CsRb2Sn3I9 (P-3m1)

CsRb2Sn3I9 was built from CsSnI3 (Pm-3m) by replacing 66.7% of the Cs by Rb in an ordered pattern.

PBE: plane-wave DFT (GPAW), gave the structure
PET-OMAD-S: machine-learned potential, relaxed for itself

Computing times, on virtual CPUs of a shared Intel Xeon (Granite Rapids) server
Method | k-points | One run
PBE (GPAW) | 3×3×2 | 3.9 min on 4 CPUs
PET-OMAD-S | n/a | under 1 s on 1 CPU
One run is the wall time to compute the 15-atom cell from scratch, at fixed geometry with those k-points, plus any analysis of its bands, orbitals and charges, which differs between methods.

A machine-learned potential finds that this structure, once disturbed, distorts and gains at least 15 meV per atom. Spin-orbit coupling is left out of the properties listed below, though the crystal holds I. The formation energy's elemental references include the I2 molecule.

The crystal is trigonal (P-3m1). Its primitive cell in fractional coordinates:
a, b, c = 8.861, 8.861, 10.847 Å; α, β, γ = 90°, 90°, 60°
Sn 0 0 0.9999
Sn 0.3333 0.3333 0.3333
Sn 0.6667 0.6667 0.6668
I 0.3333 0.8333 0.8333
I 0.6683 0.1659 0.1684
I 0.9984 0.5008 0.4983
I 0.1659 0.1659 0.1684
I 0.5008 0.5008 0.4983
I 0.8333 0.8333 0.8333
I 0.8333 0.3333 0.8333
I 0.1659 0.6683 0.1684
I 0.5008 0.9984 0.4983
Cs 0.3333 0.3333 0.8333
Rb 0.6667 0.6667 0.1701
Rb 0 0 0.4965

Sn has 6 I at 3.13 Å.

Property | PBE | PET-OMAD-S
Band gap (eV) | 0.42 | n/a
Formation energy (eV/atom) | −1.044 | −1.035
Volume per atom (Å³) | 49.17 | 46.05
Harmonic-mean electron mass (m_e) | 0.091 | n/a
Harmonic-mean hole mass (m_e) | 0.04 | n/a

In PBE the gap is direct in this ordered cell; the valence edge is mainly I p and Sn s; the conduction edge is mainly Sn p.

At 0 K, PET-OMAD-S finds it unstable, with imaginary vibration at the zone centre (down to 26i cm⁻¹).